Mg3Sc2 (R-3m)

This crystal was modelled from Mg3Hf2 (R-3m) by replacing Hf by Sc.

Structure relaxed by r2SCAN in our DFT code. Relaxed separately: PBEsol (our DFT code), the machine-learned potential SevenNet-l3i5 and TM (VASP).

Computing times, on virtual CPUs of a shared AMD EPYC server
Method | k-points | One run
r2SCAN (our DFT code) | 12×12×12 | 81 s on 1 CPU
r2SCAN (VASP) | 12×12×12 | not given
PBEsol (our DFT code) | 12×12×12 | 48 s on 1 CPU
TM (VASP) | 12×12×12 | not given
r2SCAN+SOC (our DFT code) | 12×12×12 | 71 s on 2 CPUs
SevenNet-l3i5 | n/a | under 1 s on 1 CPU
One run is the wall time to compute the 5-atom cell from scratch, at fixed geometry with those k-points, plus any analysis of its bands, orbitals and charges, which differs between methods.

TM is Tao and Mo's meta-GGA, which comes from an expansion of the density matrix. The density of states is a broadened average over interpolated bands, and can be 20% or more from the value at the Fermi level itself.

Formation energy (eV/atom): r2SCAN gives 0.021, PBEsol gives 0.011, SevenNet-l3i5 gives −0.018, TM gives 0.021
Volume per atom (Å³): r2SCAN gives 23.75, PBEsol gives 23.09, SevenNet-l3i5 gives 23.81, TM gives 23.17
Bulk modulus (GPa): PBEsol gives 43, SevenNet-l3i5 gives 42
Density of states at E_F (states/eV per atom): r2SCAN gives 1.09, PBEsol gives 1.08, TM gives 1.11
Shear modulus (GPa): PBEsol gives 17, SevenNet-l3i5 gives 17
Debye temperature from elasticity (K): PBEsol gives 314, SevenNet-l3i5 gives 314
Highest phonon at Γ (cm⁻¹): r2SCAN gives 245, PBEsol gives 238, SevenNet-l3i5 gives 238

It has no band gap in r2SCAN, and the states at the Fermi level are mainly Sc d. Local-orbital optB88-vdW in the program CP2K has no result, as it failed a test of convergence.

At 0 K, r2SCAN finds no imaginary vibration at the zone centre. In r2SCAN it is unstable against its elements.

Trigonal, R-3m (No. 166, hexagonal axes), with a = 3.220 Å, c = 39.670 Å
Mg 3a (0, 0, 0), 6c (0, 0, 0.3994)
Sc 6c (0, 0, 0.1996)